Relaxed structures: ZnGa5

In ZnGa5, every Ga atom was replaced by Al, Si or In. Each began in the structure of ZnGa5, and the atoms and the lattice relaxed within its symmetry.

ZnGa5 (Cmmm), unstable to distortion according to a learned potential, relaxed in PBEsol:
{"group": "Cmmm", "cell": {"a": 3.956, "b": 13.094, "c": 3.958}, "sites": [["Ga", "2c", 0, 0.5, 0.5], ["Ga", "4i", 0, 0.3371, 0], ["Ga", "4j", 0, 0.1635, 0.5], ["Zn", "2a", 0, 0, 0]]}

ZnAl5 (Cmmm), relaxed in PBEsol:
{"group": "Cmmm", "cell": {"a": 3.985, "b": 11.985, "c": 3.993}, "sites": [["Al", "2c", 0, 0.5, 0.5], ["Al", "4i", 0, 0.3348, 0], ["Al", "4j", 0, 0.1655, 0.5], ["Zn", "2a", 0, 0, 0]]}

ZnSi5 (Cmmm), unstable to distortion according to a learned potential, relaxed in PBEsol:
{"group": "Cmmm", "cell": {"a": 3.426, "b": 12.541, "c": 4.049}, "sites": [["Si", "2c", 0, 0.5, 0.5], ["Si", "4i", 0, 0.327, 0], ["Si", "4j", 0, 0.1612, 0.5], ["Zn", "2a", 0, 0, 0]]}

ZnIn5 (Cmmm), relaxed in r2SCAN:
{"group": "Cmmm", "cell": {"a": 4.881, "b": 13.54, "c": 4.425}, "sites": [["In", "2c", 0, 0.5, 0.5], ["In", "4i", 0, 0.3339, 0], ["In", "4j", 0, 0.1542, 0.5], ["Zn", "2a", 0, 0, 0]]}

ZnIn5 (Cmmm), relaxed in PBEsol:
{"group": "Cmmm", "cell": {"a": 4.836, "b": 13.443, "c": 4.387}, "sites": [["In", "2c", 0, 0.5, 0.5], ["In", "4i", 0, 0.3343, 0], ["In", "4j", 0, 0.1555, 0.5], ["Zn", "2a", 0, 0, 0]]}

ZnAl5 (Cmmm), held on the lattice of ZnGa5, relaxed in r2SCAN:
{"group": "Cmmm", "cell": {"a": 3.968, "b": 13.106, "c": 3.972}, "sites": [["Al", "2c", 0, 0.5, 0.5], ["Al", "4i", 0, 0.3336, 0], ["Al", "4j", 0, 0.1658, 0.5], ["Zn", "2a", 0, 0, 0]]}

ZnAl5 (Cmmm), held on the lattice of ZnGa5, relaxed in PBEsol:
{"group": "Cmmm", "cell": {"a": 3.955, "b": 13.096, "c": 3.958}, "sites": [["Al", "2c", 0, 0.5, 0.5], ["Al", "4i", 0, 0.334, 0], ["Al", "4j", 0, 0.1652, 0.5], ["Zn", "2a", 0, 0, 0]]}
